Relaxed structures: ZnSnO3

Films of ZnSnO3 with (001) faces were cut to different thicknesses. Each has the bulk's composition, and bare surfaces. The in-plane lattice was held at the bulk's, and all atoms relaxed.

The (001) surface of ZnSnO3 (C2/m), 5.9 Å film, relaxed in PBEsol:
10
Lattice="6.625 0 0 -0.7896 3.1366 0 0 0 17.6477" pbc="T T F"
O 3.717 2.603 6.468
O -0.05 1.655 7.227
Zn 1.231 0.31 7.482
Sn 4.596 1.157 7.515
O 2.757 0.694 8.582
O 4.503 2.801 9.065
Sn 2.665 2.339 10.133
Zn 0.194 0.049 10.166
O 0.685 1.84 10.421
O 3.543 0.892 11.18

The (001) surface of ZnSnO3 (C2/m), 11.8 Å film, relaxed in PBEsol:
20
Lattice="6.625 0 0 -0.7896 3.1366 0 0 0 23.527" pbc="T T F"
O 3.7 2.599 6.477
O -0.092 1.644 7.211
Sn 4.581 1.153 7.507
Zn 1.126 0.283 7.601
O 2.743 0.691 8.561
O 4.428 2.782 9.12
Sn 2.571 2.315 10.006
O 0.631 1.827 10.17
Zn 0.039 0.01 10.447
O 3.358 0.845 11.2
O 5.327 3.009 12.327
Zn 2.811 0.708 13.08
O 1.429 2.028 13.357
Sn 6.115 1.539 13.521
O 4.258 1.072 14.407
O 0.107 0.027 14.966
Zn 1.725 0.434 15.926
Sn 4.104 2.701 16.02
O 2.153 2.21 16.315
O 4.986 1.255 17.049

The (001) surface of ZnSnO3 (C2/m), 17.6 Å film, relaxed in PBEsol:
30
Lattice="6.625 0 0 -0.7896 3.1366 0 0 0 29.4062" pbc="T T F"
O 3.684 2.595 6.486
O -0.107 1.641 7.211
Sn 4.568 1.15 7.514
Zn 1.109 0.279 7.602
O 2.725 0.686 8.563
O 4.414 2.779 9.127
Sn 2.552 2.31 10.006
O 0.611 1.821 10.171
Zn 0.018 0.005 10.466
O 3.361 0.846 11.193
O 5.321 3.007 12.361
Zn 2.772 0.698 13.06
O 1.417 2.024 13.27
Sn 6.14 1.546 13.542
O 4.238 1.067 14.381
O 0.037 0.009 15.025
Sn 3.971 2.667 15.864
O 2.068 2.188 16.137
Zn 1.503 0.378 16.346
O 4.79 1.206 17.045
O 0.915 0.23 18.213
Zn 4.257 1.072 18.94
O 2.875 2.391 19.235
Sn 0.933 1.903 19.4
O 5.696 1.434 20.279
O 1.55 0.39 20.843
Zn 3.167 0.797 21.804
Sn 5.543 3.063 21.892
O 3.593 2.572 22.195
O -0.198 1.618 22.921
